Crystal record: Ta4Nb4CP7 (Imm2)

Ta4Nb4CP7 was built from TaNbN2 (Pmm2; itself made from NbN by substitution) by replacing N by P, then replacing 12.5% of the P by C in an ordered pattern.

Structure relaxed by PBE in the program GPAW. Relaxed separately: the machine-learned potential PET-OMat-S.

Computing times, on virtual CPUs of a shared server
Method | k-points | One run
PBE (GPAW) | 5×5×5 | 2.7 min on 6 CPUs
PET-OMat-S | n/a | under 1 s on 1 CPU
One run is the wall time to compute the 16-atom cell from scratch, at fixed geometry with those k-points, plus any analysis of its bands, orbitals and charges, which differs between methods.

The density of states is a broadened average over interpolated bands, and can be 20% or more from the value at the Fermi level itself. The orbitals' densities at the program's own Fermi level add up to more than the PBE density of states. Two such values in three are over 10% too low, and some by half. The formation energy's elemental references include diamond-cubic C and orthorhombic P.

The crystal is orthorhombic (Imm2). Its primitive cell in extended XYZ format, in Å:
16
Lattice="0 6.5897 0 -6.5746 0 0 3.2873 -3.2948 5.7156" pbc="T T T"
C 0 1.647 0.923
P -3.287 1.647 0.953
P 0 4.942 0.933
P -3.287 4.942 1.007
P 0 -0.048 3.843
P -3.287 0.02 3.756
P 0 3.343 3.843
P -3.287 3.275 3.756
Nb -5.007 0.074 1.862
Nb -1.567 0.074 1.862
Nb -5.007 3.221 1.862
Nb -1.567 3.221 1.862
Ta 1.628 1.647 4.768
Ta -1.628 1.647 4.768
Ta 1.743 -1.647 4.863
Ta -1.743 -1.647 4.863

Formation energy (eV/atom): PBE gives −0.844, PET-OMat-S gives −0.809
Volume per atom (Å³): PBE gives 15.48, PET-OMat-S gives 15.60
Bulk modulus (GPa): PET-OMat-S gives 195
Density of states within 0.4 eV of E_F (states/eV per atom): PBE gives 0.36

It has no band gap in PBE, and the states at the Fermi level are mainly Nb d and Ta d.

At 0 K, PET-OMat-S finds no imaginary vibration in a supercell of 64 atoms. Its PBE energy of mixing from TaNbP2 and TaNbC2 in the Pmm2 structure is +58 meV/atom.